ZrWPtS6 (P3m1)

This crystal was derived from ZrSnPtS6 (P3m1; itself made from PtS2 by substitution) by replacing Sn by W.

How was it computed?
Structure relaxed by r2SCAN+rVV10 in our DFT code. Relaxed separately: rVV10 (our DFT code).

Computing times, on virtual CPUs of a shared AMD EPYC server
Method | k-points | One run
r2SCAN+rVV10 (our DFT code) | 11×11×2 | 53 s on 1 CPU
rVV10 (our DFT code) | 11×11×2 | 36 s on 1 CPU
mTASK (VASP) | 11×11×2 | not given
HSE06 (VASP) | 6×6×1 | not given
One run is the wall time to compute the 9-atom cell from scratch, at fixed geometry with those k-points, plus any analysis of its bands, orbitals and charges, which differs between methods.

A machine-learned potential finds that this structure, once disturbed, distorts and gains at least 49 meV per atom. The formation energy's elemental references include the S8 molecule. The density of states is a broadened average over interpolated bands, and can be 20% or more from the value at the Fermi level itself.

Where are the atoms?
The crystal is trigonal, P3m1 (No. 156), with a = 3.492 Å, c = 16.935 Å. Its sites are S 1c (2/3, 1/3, 0.2548), 1b (1/3, 2/3, 0.0902), 1c (2/3, 1/3, 0.5737), 1b (1/3, 2/3, 0.4037), 1c (2/3, 1/3, 0.9236), 1b (1/3, 2/3, 0.7541); Zr 1a (0, 0, 0.6639); W 1a (0, 0, 0.0070); Pt 1a (0, 0, 0.3291).

What does the calculation predict?
Formation energy (eV/atom): r2SCAN+rVV10 gives −0.959, rVV10 gives −0.874
Volume per atom (Å³): r2SCAN+rVV10 gives 19.87, rVV10 gives 20.37
Bulk modulus (GPa): rVV10 gives 47
Density of states at E_F (states/eV per atom): r2SCAN+rVV10 gives 0.19, rVV10 gives 0.23
Shear modulus (GPa): rVV10 gives 30
Highest phonon at Γ (cm⁻¹): r2SCAN+rVV10 gives 382, rVV10 gives 356

It has no band gap in r2SCAN+rVV10, and the states at the Fermi level are mainly W d and S p.

What is known of its stability?
At 0 K, r2SCAN+rVV10 finds no imaginary vibration at the zone centre.